Relaxed structures: Ca3GeO

In Ca3GeO, every Ca atom was replaced by Mg or Sr. Each began in the structure of Ca3GeO, and the atoms and the lattice relaxed within its symmetry.

Ca3GeO (Pm-3m), relaxed in rev-vdW-DF2 (VASP):
{"group": "Pm-3m", "cell": {"a": 4.698}, "sites": [["Ca", "3c", 0, 0.5, 0.5], ["Ge", "1a", 0, 0, 0], ["O", "1b", 0.5, 0.5, 0.5]]}

Ca3GeO (Pm-3m), relaxed in r2SCAN+D3(BJ) (VASP):
{"group": "Pm-3m", "cell": {"a": 4.688}, "sites": [["Ca", "3c", 0, 0.5, 0.5], ["Ge", "1a", 0, 0, 0], ["O", "1b", 0.5, 0.5, 0.5]]}

Ca3GeO (Pm-3m), relaxed in B3PW91 (VASP):
{"group": "Pm-3m", "cell": {"a": 4.726}, "sites": [["Ca", "3c", 0, 0.5, 0.5], ["Ge", "1a", 0, 0, 0], ["O", "1b", 0.5, 0.5, 0.5]]}

Mg3GeO (Pm-3m), relaxed in SOGGA (VASP):
{"group": "Pm-3m", "cell": {"a": 4.199}, "sites": [["Ge", "1a", 0, 0, 0], ["Mg", "3c", 0, 0.5, 0.5], ["O", "1b", 0.5, 0.5, 0.5]]}

Mg3GeO (Pm-3m), relaxed in rev-vdW-DF2 (VASP):
{"group": "Pm-3m", "cell": {"a": 4.215}, "sites": [["Ge", "1a", 0, 0, 0], ["Mg", "3c", 0, 0.5, 0.5], ["O", "1b", 0.5, 0.5, 0.5]]}

Mg3GeO (Pm-3m), relaxed in r2SCAN+D3(BJ) (VASP):
{"group": "Pm-3m", "cell": {"a": 4.165}, "sites": [["Ge", "1a", 0, 0, 0], ["Mg", "3c", 0, 0.5, 0.5], ["O", "1b", 0.5, 0.5, 0.5]]}

Mg3GeO (Pm-3m), relaxed in B3PW91 (VASP):
{"group": "Pm-3m", "cell": {"a": 4.209}, "sites": [["Ge", "1a", 0, 0, 0], ["Mg", "3c", 0, 0.5, 0.5], ["O", "1b", 0.5, 0.5, 0.5]]}

Mg3GeO (Pm-3m), relaxed in HSE06 (our DFT code):
{"group": "Pm-3m", "cell": {"a": 4.202}, "sites": [["Ge", "1a", 0, 0, 0], ["Mg", "3c", 0, 0.5, 0.5], ["O", "1b", 0.5, 0.5, 0.5]]}

Sr3GeO (Pm-3m), unstable to distortion according to a learned potential, relaxed in SOGGA (VASP):
{"group": "Pm-3m", "cell": {"a": 4.999}, "sites": [["Ge", "1a", 0, 0, 0], ["O", "1b", 0.5, 0.5, 0.5], ["Sr", "3c", 0, 0.5, 0.5]]}

Sr3GeO (Pm-3m), unstable to distortion according to a learned potential, relaxed in rev-vdW-DF2 (VASP):
{"group": "Pm-3m", "cell": {"a": 5.037}, "sites": [["Ge", "1a", 0, 0, 0], ["O", "1b", 0.5, 0.5, 0.5], ["Sr", "3c", 0, 0.5, 0.5]]}

Sr3GeO (Pm-3m), held on the lattice of Ca3GeO, relaxed in r2SCAN (our DFT code):
{"group": "Pm-3m", "cell": {"a": 4.704}, "sites": [["Ge", "1a", 0, 0, 0], ["O", "1b", 0.5, 0.5, 0.5], ["Sr", "3c", 0, 0.5, 0.5]]}

Sr3GeO (Pm-3m), held on the lattice of Ca3GeO, relaxed in PBEsol (our DFT code):
{"group": "Pm-3m", "cell": {"a": 4.67}, "sites": [["Ge", "1a", 0, 0, 0], ["O", "1b", 0.5, 0.5, 0.5], ["Sr", "3c", 0, 0.5, 0.5]]}

Sr3GeO (Pm-3m), held on the lattice of Ca3GeO, relaxed in SOGGA (VASP):
{"group": "Pm-3m", "cell": {"a": 4.671}, "sites": [["Ge", "1a", 0, 0, 0], ["O", "1b", 0.5, 0.5, 0.5], ["Sr", "3c", 0, 0.5, 0.5]]}

Sr3GeO (Pm-3m), held on the lattice of Ca3GeO, relaxed in rev-vdW-DF2 (VASP):
{"group": "Pm-3m", "cell": {"a": 4.698}, "sites": [["Ge", "1a", 0, 0, 0], ["O", "1b", 0.5, 0.5, 0.5], ["Sr", "3c", 0, 0.5, 0.5]]}

Sr3GeO (Pm-3m), held on the lattice of Ca3GeO, relaxed in r2SCAN+D3(BJ) (VASP):
{"group": "Pm-3m", "cell": {"a": 4.689}, "sites": [["Ge", "1a", 0, 0, 0], ["O", "1b", 0.5, 0.5, 0.5], ["Sr", "3c", 0, 0.5, 0.5]]}

Sr3GeO (Pm-3m), held on the lattice of Ca3GeO, relaxed in HSE06 (our DFT code):
{"group": "Pm-3m", "cell": {"a": 4.717}, "sites": [["Ge", "1a", 0, 0, 0], ["O", "1b", 0.5, 0.5, 0.5], ["Sr", "3c", 0, 0.5, 0.5]]}
